Crystal record: Ba3CaTeSe3 (Amm2)

Ba3CaTeSe3 was modelled from Ba3CaSe4 (Cmmm) by replacing 25% of the Se by Te in an ordered pattern.

How was it computed?
Structure relaxed by HSE06 in the program VASP. Also run on that structure: TASK (GPAW). Relaxed separately: r2SCAN (VASP) and the machine-learned potential PET-MAD-S 1.6.

Computing times, on virtual CPUs of a shared Intel Xeon server
Method | k-points | One run
HSE06 (VASP) | 2×2×4 | not given
r2SCAN (VASP) | 3×3×5 | not given
TASK (GPAW) | 3×3×5 | 3.2 min on 2 CPUs
HLE17 (VASP) | 3×3×5 | not given
M06 (VASP) | 2×2×3 | not given
PET-MAD-S 1.6 | n/a | under 1 s on 1 CPU
One run is the wall time to compute the 8-atom cell from scratch, at fixed geometry with those k-points, plus any analysis of its bands, orbitals and charges, which differs between methods. Semilocal runs correct the energies, forces and stresses of HSE06 (VASP) for a coarse k-mesh, and a single run's time leaves them out.

Spin-orbit coupling is left out of the properties listed below, though the crystal holds Te. The HSE06 k-mesh is coarse, which can put its gap about 0.05 eV off.

Where are the atoms?
The crystal is orthorhombic, Amm2 (No. 38), with a = 4.630 Å, b = 13.233 Å, c = 9.281 Å. Its sites are Ca 2a (0, 0, 0.509); Te 2b (1/2, 0, 0.268); Se 2b (1/2, 0, 0.734), 4d (0, 0.2567, 0.000); Ba 2a (0, 0, 0.991), 4e (1/2, 0.2554, 0.249). Ca has 4 Se at 3.11 to 3.22 and 2 Te at 3.22 Å.

What does the calculation predict?
Property | Method and value
Band gap (eV) | HSE06 gives 2.59, r2SCAN gives 2.16, TASK gives 3.14
Formation energy (eV/atom) | HSE06 gives −2.160, r2SCAN gives −2.245, PET-MAD-S 1.6 gives −2.280
Volume per atom (Å³) | HSE06 gives 35.54, r2SCAN gives 35.77, PET-MAD-S 1.6 gives 35.49
Bulk modulus (GPa) | PET-MAD-S 1.6 gives 39
Harmonic-mean hole mass (m_e) | HSE06 gives 0.45, r2SCAN gives 0.49

In HSE06 the gap is nearly direct; the valence edge is mainly Se p and Te p; the conduction edge is mainly Ba d and Ca d.

What is known of its stability?
At 0 K, PET-MAD-S 1.6 finds no imaginary vibration in a supercell of 64 atoms. Its HSE06 energy of mixing from Ba3CaSe4 and Ba3CaTe4 in the Cmmm structure is +9 meV/atom.